Relaxed structures: Li2Se

Hydrostatic pressure was applied to Li2Se. The atoms and the lattice relaxed at each pressure.

Li2Se (Fm-3m), relaxed in PBEsol (GPAW):
{"group": "Fm-3m", "cell": {"a": 5.978}, "sites": [["Li", "8c", 0.25, 0.25, 0.25], ["Se", "4a", 0, 0, 0]]}

Li2Se (Fm-3m), relaxed in vdW-DF-cx (VASP):
{"group": "Fm-3m", "cell": {"a": 6.024}, "sites": [["Li", "8c", 0.25, 0.25, 0.25], ["Se", "4a", 0, 0, 0]]}

Li2Se (Fm-3m), relaxed in r2SCAN+SOC (VASP):
{"group": "Fm-3m", "cell": {"a": 5.989}, "sites": [["Li", "8c", 0.25, 0.25, 0.25], ["Se", "4a", 0, 0, 0]]}

Li2Se (Fm-3m), at 2 GPa, relaxed in PBEsol (GPAW):
{"group": "Fm-3m", "cell": {"a": 5.877}, "sites": [["Li", "8c", 0.25, 0.25, 0.25], ["Se", "4a", 0, 0, 0]]}

Li2Se (Fm-3m), at 2 GPa, relaxed in vdW-DF-cx (VASP):
{"group": "Fm-3m", "cell": {"a": 5.918}, "sites": [["Li", "8c", 0.25, 0.25, 0.25], ["Se", "4a", 0, 0, 0]]}

Li2Se (Fm-3m), at 2 GPa, relaxed in r2SCAN+SOC (VASP):
{"group": "Fm-3m", "cell": {"a": 5.888}, "sites": [["Li", "8c", 0.25, 0.25, 0.25], ["Se", "4a", 0, 0, 0]]}

Li2Se (Fm-3m), at 4 GPa, relaxed in PBEsol (GPAW):
{"group": "Fm-3m", "cell": {"a": 5.794}, "sites": [["Li", "8c", 0.25, 0.25, 0.25], ["Se", "4a", 0, 0, 0]]}

Li2Se (Fm-3m), at 4 GPa, relaxed in vdW-DF-cx (VASP):
{"group": "Fm-3m", "cell": {"a": 5.831}, "sites": [["Li", "8c", 0.25, 0.25, 0.25], ["Se", "4a", 0, 0, 0]]}

Li2Se (Fm-3m), at 4 GPa, relaxed in r2SCAN+SOC (VASP):
{"group": "Fm-3m", "cell": {"a": 5.805}, "sites": [["Li", "8c", 0.25, 0.25, 0.25], ["Se", "4a", 0, 0, 0]]}

Li2Se (Fm-3m), at 6 GPa, relaxed in PBEsol (GPAW):
{"group": "Fm-3m", "cell": {"a": 5.723}, "sites": [["Li", "8c", 0.25, 0.25, 0.25], ["Se", "4a", 0, 0, 0]]}

Li2Se (Fm-3m), at 6 GPa, relaxed in vdW-DF-cx (VASP):
{"group": "Fm-3m", "cell": {"a": 5.757}, "sites": [["Li", "8c", 0.25, 0.25, 0.25], ["Se", "4a", 0, 0, 0]]}

Li2Se (Fm-3m), at 6 GPa, relaxed in r2SCAN+SOC (VASP):
{"group": "Fm-3m", "cell": {"a": 5.734}, "sites": [["Li", "8c", 0.25, 0.25, 0.25], ["Se", "4a", 0, 0, 0]]}

Li2Se (Fm-3m), at 8 GPa, relaxed in PBEsol (GPAW):
{"group": "Fm-3m", "cell": {"a": 5.661}, "sites": [["Li", "8c", 0.25, 0.25, 0.25], ["Se", "4a", 0, 0, 0]]}

Li2Se (Fm-3m), at 8 GPa, relaxed in vdW-DF-cx (VASP):
{"group": "Fm-3m", "cell": {"a": 5.692}, "sites": [["Li", "8c", 0.25, 0.25, 0.25], ["Se", "4a", 0, 0, 0]]}

Li2Se (Fm-3m), at 8 GPa, relaxed in r2SCAN+SOC (VASP):
{"group": "Fm-3m", "cell": {"a": 5.672}, "sites": [["Li", "8c", 0.25, 0.25, 0.25], ["Se", "4a", 0, 0, 0]]}
